Relaxed structures: Pb3Cd5S8

In Pb3Cd5S8, every Cd atom was replaced by Mg, Mn, Zn or Hg. Each began in the structure of Pb3Cd5S8, and the atoms and the lattice relaxed within its symmetry.

Pb3Cd5S8 (P3m1), unstable to distortion according to a learned potential, relaxed in PBEsol (VASP):
{"group": "P3m1", "cell": {"a": 4.173, "c": 29.655}, "sites": [["Cd", "1a", 0, 0, 0.1299], ["Cd", "1a", 0, 0, 0.3536], ["Cd", "1c", "2/3", "1/3", 0.0185], ["Cd", "1c", "2/3", "1/3", 0.2418], ["Cd", "1c", "2/3", "1/3", 0.7587], ["Pb", "1a", 0, 0, 0.6311], ["Pb", "1a", 0, 0, 0.8902], ["Pb", "1c", "2/3", "1/3", 0.4852], ["S", "1a", 0, 0, 0.2167], ["S", "1a", 0, 0, 0.4404], ["S", "1a", 0, 0, 0.7322], ["S", "1a", 0, 0, 0.992], ["S", "1c", "2/3", "1/3", 0.105], ["S", "1c", "2/3", "1/3", 0.3286], ["S", "1c", "2/3", "1/3", 0.585], ["S", "1c", "2/3", "1/3", 0.8451]]}

Pb3Mg5S8 (P3m1), unstable to distortion according to a learned potential, relaxed in PBEsol (VASP):
{"group": "P3m1", "cell": {"a": 4.094, "c": 28.959}, "sites": [["Mg", "1a", 0, 0, 0.131], ["Mg", "1a", 0, 0, 0.3446], ["Mg", "1c", "2/3", "1/3", 0.0248], ["Mg", "1c", "2/3", "1/3", 0.238], ["Mg", "1c", "2/3", "1/3", 0.7606], ["Pb", "1a", 0, 0, 0.6315], ["Pb", "1a", 0, 0, 0.8949], ["Pb", "1c", "2/3", "1/3", 0.4791], ["S", "1a", 0, 0, 0.0009], ["S", "1a", 0, 0, 0.2168], ["S", "1a", 0, 0, 0.4314], ["S", "1a", 0, 0, 0.7369], ["S", "1c", "2/3", "1/3", 0.1103], ["S", "1c", "2/3", "1/3", 0.3238], ["S", "1c", "2/3", "1/3", 0.5826], ["S", "1c", "2/3", "1/3", 0.8469]]}

Pb3Mn5S8 (P3m1), spin-polarized, not the ground state, unstable to distortion according to a learned potential, relaxed in PBEsol (VASP):
{"group": "P3m1", "cell": {"a": 3.932, "c": 29.598}, "sites": [["Mn", "1a", 0, 0, 0.1327], ["Mn", "1a", 0, 0, 0.3459], ["Mn", "1c", "2/3", "1/3", 0.0264], ["Mn", "1c", "2/3", "1/3", 0.2402], ["Mn", "1c", "2/3", "1/3", 0.7647], ["Pb", "1a", 0, 0, 0.6319], ["Pb", "1a", 0, 0, 0.8963], ["Pb", "1c", "2/3", "1/3", 0.4766], ["S", "1a", 0, 0, 0.0033], ["S", "1a", 0, 0, 0.2142], ["S", "1a", 0, 0, 0.4241], ["S", "1a", 0, 0, 0.7423], ["S", "1c", "2/3", "1/3", 0.108], ["S", "1c", "2/3", "1/3", 0.3209], ["S", "1c", "2/3", "1/3", 0.5816], ["S", "1c", "2/3", "1/3", 0.845]]}

Pb3Zn5S8 (P3m1), unstable to distortion according to a learned potential, relaxed in PBEsol (VASP):
{"group": "P3m1", "cell": {"a": 3.866, "c": 29.196}, "sites": [["Pb", "1a", 0, 0, 0.6337], ["Pb", "1a", 0, 0, 0.8977], ["Pb", "1c", "2/3", "1/3", 0.4763], ["S", "1a", 0, 0, 0.0052], ["S", "1a", 0, 0, 0.2153], ["S", "1a", 0, 0, 0.4238], ["S", "1a", 0, 0, 0.7408], ["S", "1c", "2/3", "1/3", 0.1107], ["S", "1c", "2/3", "1/3", 0.32], ["S", "1c", "2/3", "1/3", 0.5809], ["S", "1c", "2/3", "1/3", 0.8452], ["Zn", "1a", 0, 0, 0.1328], ["Zn", "1a", 0, 0, 0.3419], ["Zn", "1c", "2/3", "1/3", 0.0286], ["Zn", "1c", "2/3", "1/3", 0.2376], ["Zn", "1c", "2/3", "1/3", 0.7636]]}

Pb3Hg5S8 (P3m1), unstable to distortion according to a learned potential, relaxed in PBEsol (VASP):
{"group": "P3m1", "cell": {"a": 4.194, "c": 29.885}, "sites": [["Hg", "1a", 0, 0, 0.1291], ["Hg", "1a", 0, 0, 0.3544], ["Hg", "1c", "2/3", "1/3", 0.017], ["Hg", "1c", "2/3", "1/3", 0.2417], ["Hg", "1c", "2/3", "1/3", 0.7579], ["Pb", "1a", 0, 0, 0.6309], ["Pb", "1a", 0, 0, 0.8893], ["Pb", "1c", "2/3", "1/3", 0.4859], ["S", "1a", 0, 0, 0.2169], ["S", "1a", 0, 0, 0.4422], ["S", "1a", 0, 0, 0.7323], ["S", "1a", 0, 0, 0.9914], ["S", "1c", "2/3", "1/3", 0.1044], ["S", "1c", "2/3", "1/3", 0.3296], ["S", "1c", "2/3", "1/3", 0.5858], ["S", "1c", "2/3", "1/3", 0.8451]]}

Pb3Zn5S8 (P3m1), held on the lattice of Pb3Cd5S8, relaxed in r2SCAN (VASP):
{"group": "P3m1", "cell": {"a": 4.208, "c": 29.984}, "sites": [["Pb", "1a", 0, 0, 0.6285], ["Pb", "1a", 0, 0, 0.8957], ["Pb", "1c", "2/3", "1/3", 0.4653], ["S", "1a", 0, 0, 0.0141], ["S", "1a", 0, 0, 0.2169], ["S", "1a", 0, 0, 0.4194], ["S", "1a", 0, 0, 0.747], ["S", "1c", "2/3", "1/3", 0.1162], ["S", "1c", "2/3", "1/3", 0.3178], ["S", "1c", "2/3", "1/3", 0.582], ["S", "1c", "2/3", "1/3", 0.8498], ["Zn", "1a", 0, 0, 0.1329], ["Zn", "1a", 0, 0, 0.3345], ["Zn", "1c", "2/3", "1/3", 0.0335], ["Zn", "1c", "2/3", "1/3", 0.2344], ["Zn", "1c", "2/3", "1/3", 0.766]]}

Pb3Zn5S8 (P3m1), held on the lattice of Pb3Cd5S8, relaxed in PBEsol (VASP):
{"group": "P3m1", "cell": {"a": 4.173, "c": 29.656}, "sites": [["Pb", "1a", 0, 0, 0.6293], ["Pb", "1a", 0, 0, 0.8957], ["Pb", "1c", "2/3", "1/3", 0.468], ["S", "1a", 0, 0, 0.0115], ["S", "1a", 0, 0, 0.2166], ["S", "1a", 0, 0, 0.4213], ["S", "1a", 0, 0, 0.7453], ["S", "1c", "2/3", "1/3", 0.1148], ["S", "1c", "2/3", "1/3", 0.3187], ["S", "1c", "2/3", "1/3", 0.5819], ["S", "1c", "2/3", "1/3", 0.8489], ["Zn", "1a", 0, 0, 0.1328], ["Zn", "1a", 0, 0, 0.3367], ["Zn", "1c", "2/3", "1/3", 0.0318], ["Zn", "1c", "2/3", "1/3", 0.2352], ["Zn", "1c", "2/3", "1/3", 0.7654]]}
